Orthorhombic InTaO2S2 from first principles

The starting structure is that of RuO2 (P4_2/mnm), with Ru replaced by equal parts of In and Ta and half of the O replaced by S in one ordered arrangement.

Structure relaxed by PBE in the program VASP. Relaxed separately: the machine-learned potential SevenNet-l3i5.

Computing times, on virtual CPUs of a shared server
Method | k-points | One run
PBE (VASP) | 7×7×11 | 3 min on 1 CPU
SevenNet-l3i5 | n/a | under 1 s on 1 CPU
One run is the wall time to compute the 6-atom cell from scratch, at fixed geometry with those k-points, plus any analysis of its bands, orbitals and charges, which differs between methods.

The density of states is a broadened average over interpolated bands, and can be 20% or more from the value at the Fermi level itself. The orbitals' densities at the program's own Fermi level add up to more than the PBE density of states. Two such values in three are over 10% too low, and some by half. PBE: This metal's phonons change too much with the k-mesh or smearing to give. The formation energy's elemental references include the S8 molecule.

The crystal is orthorhombic (Cmmm). Its primitive cell in fractional coordinates:
a, b, c = 5.583, 5.583, 3.403 Å; α, β, γ = 90°, 90°, 105.59°
O 0.7956 0.7956 0.5
O 0.2044 0.2044 0.5
S 0.3034 0.6966 0
S 0.6966 0.3034 0
In 0 0 0
Ta 0.5 0.5 0.5

At 0 K, PBE finds it unstable, with imaginary vibration at the zone centre (down to 221i cm⁻¹).

Property | PBE | SevenNet-l3i5
Formation energy (eV/atom) | −1.375 | −1.332
Volume per atom (Å³) | 17.03 | 17.11
Bulk modulus (GPa) | 106 | 101
Density of states at E_F (states/eV per atom) | 0.17 | n/a
Shear modulus (GPa) | 47 | 39
Debye temperature from elasticity (K) | 352 | 321

It has no band gap in PBE, and the states at the Fermi level are mainly S p and Ta d.